Crystal record: CoNi3Si2 (P-3m1)

CoNi3Si2 was built from PtNi3Si2 (P-3m1; itself made from Ni2Si by substitution) by replacing Pt by Ru, then replacing Ru by Co.

Structure relaxed by PBE in the program VASP. Relaxed separately: the machine-learned potential PET-OMat-S.

Computing times, on virtual CPUs of a shared server
Method | k-points | One run
PBE (VASP) | 11×11×8 | 2 min on 1 CPU
r2SCAN+rVV10 (VASP) | 11×11×8 | 4.9 min on 4 CPUs
PET-OMat-S | n/a | under 1 s on 1 CPU
One run is the wall time to compute the 6-atom cell from scratch, at fixed geometry with those k-points, plus any analysis of its bands, orbitals and charges, which differs between methods.

A machine-learned potential finds that this structure, once disturbed, distorts and gains at least 48 meV per atom. The density of states is a broadened average over interpolated bands, and can be 20% or more from the value at the Fermi level itself. The properties listed below are for a state with no moment on Co or Ni. A review of the runs doubts the density of states, as the average over energy may be far from the value at the Fermi level itself, and can even change the other way.

Property | Method and value
Formation energy (eV/atom) | PBE gives −0.480, PET-OMat-S gives −0.473
Volume per atom (Å³) | PBE gives 10.90, PET-OMat-S gives 10.83
Bulk modulus (GPa) | PET-OMat-S gives 212
Density of states at E_F (states/eV per atom) | PBE gives 0.57

It has no band gap in PBE, and the states at the Fermi level are mainly Ni d and Co d.

At 0 K, PET-OMat-S finds it unstable, with imaginary vibration in a supercell of 48 atoms (down to 66i cm⁻¹).

The crystal is trigonal (P-3m1). Its primitive cell in POSCAR format:
CoNi3Si2
1.0
3.8905 0 0
-1.9452 3.3693 0
0 0 4.9882
Si Ni Co
2 3 1
Direct
0.6667 0.3333 0.2711
0.3333 0.6667 0.7289
0.3333 0.6667 0.2358
0.6667 0.3333 0.7642
0 0 0
0 0 0.5